InAl2P2Bi (P3m1)

This crystal was built from InAl2P2Sb (P3m1; itself made from AlP by substitution) by replacing Sb by Bi.

Our DFT code relaxed the cell in r2SCAN, with our DFT code's soft PAW datasets, plane waves to 500 eV, Gaussian smearing of 0.1 eV. That geometry also served for the hybrid HSE06 (our DFT code). A copy was also relaxed with PBEsol (VASP).

Computing times, on virtual CPUs of a shared AMD EPYC server
Method | k-points | One run
r2SCAN (our DFT code) | 11×11×4 | 59 s on 1 CPU
r2SCAN (VASP) | 11×11×4 | not given
PBEsol (VASP) | 11×11×4 | not given
r2SCAN+SOC (VASP) | 11×11×4 | not given
HISS (our DFT code) | 6×6×2 | 60 s on 1 CPU
HSE06 (our DFT code) | 10×10×4 | 72 s on 6 CPUs
One run is the wall time to compute the 6-atom cell from scratch, at fixed geometry with those k-points, plus any analysis of its bands, orbitals and charges, which differs between methods.

The cell's proportions changed by 30% as it relaxed. A machine-learned potential finds that this structure, once disturbed, distorts and gains at least 53 meV per atom. The formation energy's elemental references include orthorhombic P. HSE06 tends to make a metal's bands too wide and its moments too large, so a GGA is often nearer to measurement. The density of states is a broadened average over interpolated bands, and can be 20% or more from the value at the Fermi level itself.

The crystal is trigonal (P3m1). Its primitive cell in POSCAR format:
InAl2P2Bi
1.0
3.7477 0 0
-1.8739 3.2456 0
0 0 13.0498
Al P In Bi
2 2 1 1
Direct
0 0 0.9686
0.3333 0.6667 0.721
0.6667 0.3333 0.0327
0 0 0.7863
0.6667 0.3333 0.2362
0.3333 0.6667 0.5053

Formation energy (eV/atom): r2SCAN gives −0.252, PBEsol gives −0.148
Volume per atom (Å³): r2SCAN gives 26.46, PBEsol gives 24.96
Density of states at E_F (states/eV per atom): r2SCAN gives 0.34, HSE06 gives 0.25, PBEsol gives 0.47
Highest phonon at Γ (cm⁻¹): PBEsol gives 453

It has no band gap in r2SCAN, and the states at the Fermi level are mainly Bi p and P p. It has none in HSE06 either. With 14×14×5 k-points in place of 11×11×4, r2SCAN gives a density of states at E_F of 0.31 states/eV per atom. OFR2 in the program VASP has no result, as it failed a test of convergence.

At 0 K, PBEsol finds a vibration that is very soft or unstable.